Relaxed structures: Ta2TiC3

Biaxial strain was applied to Ta2TiC3 in the (11-20) plane. Positive strain is tensile. Indices refer to the conventional cell of the ordered crystal (P-3m1). On the cubic axes of the simpler crystal in which Ti and Ta aren't told apart, (11-20) is of the type {110}. The atoms and the rest of the lattice relaxed, so that the only stress is the imposed one.

Ta2TiC3 (P-3m1), -0.75% biaxial strain in the (11-20) plane, relaxed in PBE (VASP):
{"group": "C2/m", "cell": {"a": 5.399, "b": 3.155, "c": 7.603, "beta": 90.0}, "sites": [["C", "2c", 0, 0, 0.5], ["C", "4i", 0.1671, 0.5, 0.1627], ["Ta", "4i", 0.1666, 0.5, 0.6712], ["Ti", "2a", 0, 0, 0]]}

Ta2TiC3 (P-3m1), -1.5% biaxial strain in the (11-20) plane, relaxed in PBE (VASP):
{"group": "C2/m", "cell": {"a": 5.359, "b": 3.169, "c": 7.546, "beta": 90.0}, "sites": [["C", "2c", 0, 0, 0.5], ["C", "4i", 0.1676, 0.5, 0.1623], ["Ta", "4i", 0.1664, 0.5, 0.6714], ["Ti", "2a", 0, 0, 0]]}

Ta2TiC3 (P-3m1), -2.25% biaxial strain in the (11-20) plane, relaxed in PBE (VASP):
{"group": "C2/m", "cell": {"a": 5.318, "b": 3.183, "c": 7.488, "beta": 90.0}, "sites": [["C", "2c", 0, 0, 0.5], ["C", "4i", 0.1681, 0.5, 0.162], ["Ta", "4i", 0.1663, 0.5, 0.6716], ["Ti", "2a", 0, 0, 0]]}

Ta2TiC3 (P-3m1), -2.25% biaxial strain in the (11-20) plane, relaxed in r2SCAN (VASP):
{"group": "C2/m", "cell": {"a": 5.306, "b": 3.175, "c": 7.477, "beta": 90.0}, "sites": [["C", "2c", 0, 0, 0.5], ["C", "4i", 0.168, 0.5, 0.1626], ["Ta", "4i", 0.1662, 0.5, 0.6711], ["Ti", "2a", 0, 0, 0]]}

Ta2TiC3 (P-3m1), -2.25% biaxial strain in the (11-20) plane, other dimensions held, relaxed in PBE (VASP):
{"group": "C2/m", "cell": {"a": 5.318, "b": 3.141, "c": 7.488, "beta": 90.0}, "sites": [["C", "2c", 0, 0, 0.5], ["C", "4i", 0.1675, 0.5, 0.1615], ["Ta", "4i", 0.1665, 0.5, 0.6715], ["Ti", "2a", 0, 0, 0]]}
